Relaxed structures: In5GaP2Sb4

In In5GaP2Sb4, one In atom in 10 (site 3 of 5) was replaced by Cd or Sn. All runs used one cell of 24 atoms, in which the atoms and the lattice relaxed.

In5GaP2Sb4 (P1), relaxed in r2SCAN:
24
Lattice="0.0003 -8.8578 0.0005 -2.5662 4.4286 7.2449 -8.9717 2.2151 -7.2418" pbc="T T T"
In -6.349 -6.643 -3.621
In -6.349 -2.214 -3.621
Sb -3.647 -6.643 -2.754
Sb -3.647 -2.214 -2.755
Sb -7.78 -4.429 -2.737
Sb -7.781 0 -2.737
In -0.211 -4.429 -0.086
In -0.211 0 -0.086
In -7.653 -4.429 0.034
In -7.653 0 0.034
In -3.676 -6.643 0.052
In -3.676 -2.214 0.052
P -1.277 -6.643 0.911
Sb -9.091 -2.214 0.857
P -1.277 -2.214 0.911
Sb -9.091 2.215 0.857
Sb -5.039 -4.429 1.053
Sb -5.039 0 1.053
In -1.501 -2.215 3.559
In -1.501 2.214 3.559
Ga -4.933 -4.429 3.696
Ga -4.933 0 3.696
P -2.686 -4.429 4.486
P -2.686 0 4.486

In5GaP2Sb4 (P1), relaxed in PBEsol:
24
Lattice="0.0006 -8.8097 0.0008 -2.5523 4.4043 7.2061 -8.9275 2.2037 -7.2051" pbc="T T T"
In -6.316 -6.607 -3.603
In -6.317 -2.202 -3.603
Sb -3.63 -6.607 -2.741
Sb -7.746 -4.404 -2.725
Sb -3.63 -2.202 -2.741
Sb -7.746 0.001 -2.725
In -0.216 -4.405 -0.089
In -0.216 0 -0.089
In -7.612 -4.404 0.034
In -7.612 0 0.033
In -3.654 -6.607 0.051
In -3.654 -2.202 0.051
Sb -9.049 -2.202 0.849
Sb -9.049 2.203 0.849
P -1.265 -6.607 0.909
P -1.265 -2.202 0.909
Sb -5.013 -4.404 1.048
Sb -5.013 0 1.047
In -1.498 -2.203 3.54
In -1.498 2.202 3.539
Ga -4.905 -4.405 3.679
Ga -4.906 0 3.679
P -2.664 -4.405 4.465
P -2.664 0 4.465

In5GaP2Sb4 (P1), relaxed in HSE03:
24
Lattice="0.0002 -8.8641 0.0004 -2.5669 4.4318 7.2485 -8.9787 2.2166 -7.247" pbc="T T T"
In -6.357 -6.648 -3.623
In -6.357 -2.216 -3.623
Sb -3.655 -6.648 -2.754
Sb -3.655 -2.216 -2.755
Sb -7.786 -4.432 -2.74
Sb -7.787 0 -2.74
In -0.208 -4.432 -0.085
In -0.208 0 -0.085
In -7.66 -4.432 0.032
In -7.66 0 0.032
In -3.678 -6.648 0.052
In -3.679 -2.216 0.052
P -1.278 -6.648 0.911
Sb -9.095 -2.216 0.858
P -1.278 -2.216 0.91
Sb -9.095 2.216 0.857
Sb -5.043 -4.432 1.048
Sb -5.043 0 1.048
In -1.5 -2.216 3.56
In -1.5 2.216 3.56
Ga -4.937 -4.432 3.697
Ga -4.937 0 3.697
P -2.681 -4.432 4.49
P -2.681 0 4.49

In5GaP2Sb4 (P1), relaxed in HSE06:
24
Lattice="0.0002 -8.8497 0.0003 -2.5627 4.4246 7.2368 -8.9643 2.2129 -7.2353" pbc="T T T"
In -6.347 -6.637 -3.617
In -6.347 -2.212 -3.617
Sb -3.649 -6.637 -2.75
Sb -3.649 -2.212 -2.75
Sb -7.774 -4.425 -2.735
Sb -7.774 0 -2.735
In -0.207 -4.425 -0.084
In -0.208 0 -0.085
In -7.647 -4.425 0.032
In -7.648 0 0.032
In -3.673 -6.637 0.052
In -3.673 -2.212 0.051
P -1.276 -6.637 0.909
Sb -9.08 -2.212 0.856
P -1.276 -2.212 0.909
Sb -9.08 2.213 0.856
Sb -5.035 -4.425 1.046
Sb -5.035 0 1.046
In -1.497 -2.213 3.555
In -1.497 2.212 3.555
Ga -4.93 -4.425 3.691
Ga -4.93 0 3.691
P -2.677 -4.425 4.483
P -2.677 0 4.483

Cd substituting for In (site 3 of 5) in In5GaP2Sb4 (P1), 1 in 10, relaxed in r2SCAN:
24
Lattice="-0.0002 -8.7635 -0.0002 -2.5715 4.3818 7.2253 -9.0431 2.1905 -7.2403" pbc="T T T"
In -6.386 -6.574 -3.619
In -6.365 -2.19 -3.626
Sb -3.684 -6.571 -2.756
Sb -7.862 -4.376 -2.744
Sb -3.698 -2.192 -2.736
Sb -7.853 -0.006 -2.731
In -0.226 -4.371 -0.087
In -0.222 -0.009 -0.084
In -7.69 -4.388 0.037
Cd -3.597 -2.2 0.035
In -7.646 0.005 0.042
In -3.718 -6.567 0.06
Sb -9.164 -2.176 0.834
Sb -9.173 2.174 0.831
P -1.309 -6.571 0.903
P -1.245 -2.191 0.927
Sb -5.089 -4.33 1.028
Sb -5.058 -0.054 1.036
In -1.508 -2.191 3.537
In -1.523 2.192 3.546
Ga -4.971 -4.404 3.663
Ga -4.966 0.023 3.668
P -2.721 -4.38 4.468
P -2.717 -0.001 4.47

Cd substituting for In (site 3 of 5) in In5GaP2Sb4 (P1), 1 in 10, relaxed in PBEsol:
24
Lattice="0.0001 -8.711 0.0003 -2.5553 4.3553 7.1804 -9.006 2.1782 -7.2029" pbc="T T T"
In -6.354 -6.535 -3.603
In -6.338 -2.176 -3.606
Sb -3.67 -6.531 -2.74
Sb -7.833 -4.35 -2.733
Sb -3.687 -2.178 -2.715
Sb -7.825 -0.005 -2.719
In -0.227 -4.349 -0.089
In -0.227 -0.006 -0.088
In -7.651 -4.361 0.035
Cd -3.564 -2.189 0.03
In -7.599 0.005 0.04
In -3.708 -6.526 0.061
Sb -9.128 -2.159 0.818
Sb -9.133 2.159 0.819
P -1.306 -6.531 0.897
P -1.237 -2.179 0.922
Sb -5.061 -4.288 1.014
Sb -5.022 -0.069 1.022
In -1.503 -2.178 3.518
In -1.517 2.179 3.523
Ga -4.947 -4.378 3.638
Ga -4.942 0.024 3.644
P -2.703 -4.354 4.441
P -2.699 -0.001 4.443

Cd substituting for In (site 3 of 5) in In5GaP2Sb4 (P1), 1 in 10, relaxed in HSE03:
24
Lattice="0 -8.7654 0 -2.5746 4.3827 7.2326 -9.0551 2.1914 -7.2482" pbc="T T T"
In -6.396 -6.575 -3.623
In -6.377 -2.19 -3.631
Sb -3.694 -6.573 -2.758
Sb -7.872 -4.377 -2.748
Sb -3.71 -2.192 -2.742
Sb -7.863 -0.005 -2.735
In -0.222 -4.372 -0.085
In -0.217 -0.01 -0.081
In -7.704 -4.389 0.033
Cd -3.601 -2.199 0.032
In -7.662 0.006 0.038
In -3.718 -6.569 0.058
Sb -9.174 -2.176 0.837
Sb -9.185 2.176 0.833
P -1.31 -6.573 0.904
P -1.246 -2.192 0.928
Sb -5.102 -4.334 1.028
Sb -5.074 -0.05 1.035
In -1.505 -2.192 3.54
In -1.522 2.192 3.549
Ga -4.975 -4.405 3.669
Ga -4.971 0.023 3.673
P -2.716 -4.381 4.476
P -2.713 -0.001 4.477

Cd substituting for In (site 3 of 5) in In5GaP2Sb4 (P1), 1 in 10, relaxed in HSE06:
24
Lattice="0 -8.7484 0 -2.5716 4.3742 7.223 -9.0413 2.1871 -7.2375" pbc="T T T"
In -6.387 -6.562 -3.617
In -6.368 -2.186 -3.626
Sb -3.69 -6.56 -2.754
Sb -7.86 -4.368 -2.744
Sb -3.705 -2.188 -2.739
Sb -7.851 -0.006 -2.73
In -0.221 -4.363 -0.084
In -0.216 -0.01 -0.081
In -7.693 -4.38 0.033
Cd -3.596 -2.195 0.031
In -7.651 0.005 0.038
In -3.711 -6.556 0.056
Sb -9.161 -2.172 0.838
Sb -9.172 2.172 0.833
P -1.308 -6.56 0.904
P -1.244 -2.187 0.928
Sb -5.097 -4.326 1.028
Sb -5.068 -0.049 1.035
In -1.502 -2.188 3.536
In -1.519 2.188 3.545
Ga -4.968 -4.396 3.665
Ga -4.964 0.023 3.669
P -2.712 -4.372 4.471
P -2.708 -0.001 4.472

Sn substituting for In (site 3 of 5) in In5GaP2Sb4 (P1), 1 in 10, relaxed in r2SCAN:
24
Lattice="0.0042 -8.9106 -0.0013 -2.5861 4.4576 7.3074 -8.9359 2.2308 -7.2679" pbc="T T T"
In -6.334 -6.681 -3.631
In -6.348 -2.224 -3.629
Sb -3.625 -6.683 -2.764
Sb -3.606 -2.227 -2.813
Sb -7.769 0.005 -2.752
Sb -7.75 -4.456 -2.735
In -0.231 -4.463 -0.105
In -0.247 0.011 -0.105
In -7.657 -4.44 0.042
In -7.69 -0.007 0.029
In -3.614 -6.687 0.051
Sn -3.691 -2.224 0.053
P -1.24 -6.681 0.94
Sb -9.096 -2.233 0.9
P -1.293 -2.227 0.919
Sb -9.075 2.24 0.899
Sb -5.03 -4.49 1.106
Sb -5.054 0.035 1.099
In -1.552 -2.223 3.588
In -1.526 2.23 3.586
Ga -4.887 -4.424 3.773
Ga -4.89 -0.026 3.768
P -2.653 -4.455 4.542
P -2.657 0.006 4.54

Sn substituting for In (site 3 of 5) in In5GaP2Sb4 (P1), 1 in 10, relaxed in PBEsol:
24
Lattice="0.004 -8.8625 -0.0011 -2.5691 4.4333 7.2606 -8.8981 2.2187 -7.2287" pbc="T T T"
In -6.308 -6.645 -3.613
In -6.321 -2.211 -3.608
Sb -3.615 -6.647 -2.754
Sb -3.595 -2.216 -2.8
Sb -7.72 -4.433 -2.726
Sb -7.74 0.006 -2.743
In -0.232 -4.437 -0.105
In -0.25 0.01 -0.107
In -3.588 -6.651 0.045
In -7.617 -4.416 0.037
In -7.655 -0.008 0.024
Sn -3.674 -2.209 0.054
P -1.225 -6.645 0.935
Sb -9.058 -2.224 0.887
P -1.28 -2.214 0.915
Sb -9.035 2.23 0.887
Sb -5.007 -4.472 1.095
Sb -5.035 0.043 1.088
In -1.545 -2.212 3.563
In -1.517 2.218 3.563
Ga -4.862 -0.028 3.746
Ga -4.86 -4.399 3.752
P -2.63 -4.432 4.514
P -2.633 0.006 4.512

Sn substituting for In (site 3 of 5) in In5GaP2Sb4 (P1), 1 in 10, relaxed in HSE03:
24
Lattice="0.004 -8.9178 -0.001 -2.586 4.4609 7.3096 -8.946 2.2327 -7.2738" pbc="T T T"
In -6.343 -6.686 -3.635
In -6.357 -2.225 -3.631
Sb -3.635 -6.688 -2.765
Sb -3.616 -2.229 -2.81
Sb -7.777 0.006 -2.756
Sb -7.758 -4.459 -2.739
In -0.229 -4.467 -0.103
In -0.246 0.012 -0.104
In -7.665 -4.444 0.038
In -7.696 -0.007 0.026
In -3.617 -6.692 0.05
Sn -3.693 -2.226 0.054
P -1.243 -6.687 0.938
Sb -9.102 -2.235 0.898
P -1.296 -2.229 0.918
Sb -9.08 2.241 0.898
Sb -5.035 -4.492 1.098
Sb -5.057 0.033 1.091
In -1.551 -2.225 3.588
In -1.524 2.232 3.586
Ga -4.892 -4.427 3.773
Ga -4.894 -0.026 3.768
P -2.65 -4.459 4.545
P -2.653 0.005 4.543

Sn substituting for In (site 3 of 5) in In5GaP2Sb4 (P1), 1 in 10, relaxed in HSE06:
24
Lattice="0.0041 -8.9038 -0.0009 -2.5827 4.4538 7.3002 -8.9284 2.2294 -7.2625" pbc="T T T"
In -6.331 -6.676 -3.629
In -6.344 -2.221 -3.627
Sb -3.627 -6.677 -2.759
Sb -3.608 -2.225 -2.806
Sb -7.762 0.006 -2.75
Sb -7.742 -4.452 -2.733
In -0.229 -4.46 -0.103
In -0.246 0.011 -0.103
In -7.651 -4.437 0.04
In -7.682 -0.006 0.028
In -3.612 -6.682 0.051
Sn -3.688 -2.223 0.053
P -1.24 -6.676 0.938
Sb -9.085 -2.231 0.899
P -1.294 -2.225 0.917
Sb -9.064 2.238 0.898
Sb -5.026 -4.484 1.099
Sb -5.048 0.032 1.091
In -1.549 -2.222 3.583
In -1.522 2.228 3.582
Ga -4.884 -4.42 3.769
Ga -4.887 -0.026 3.763
P -2.645 -4.452 4.54
P -2.648 0.006 4.538
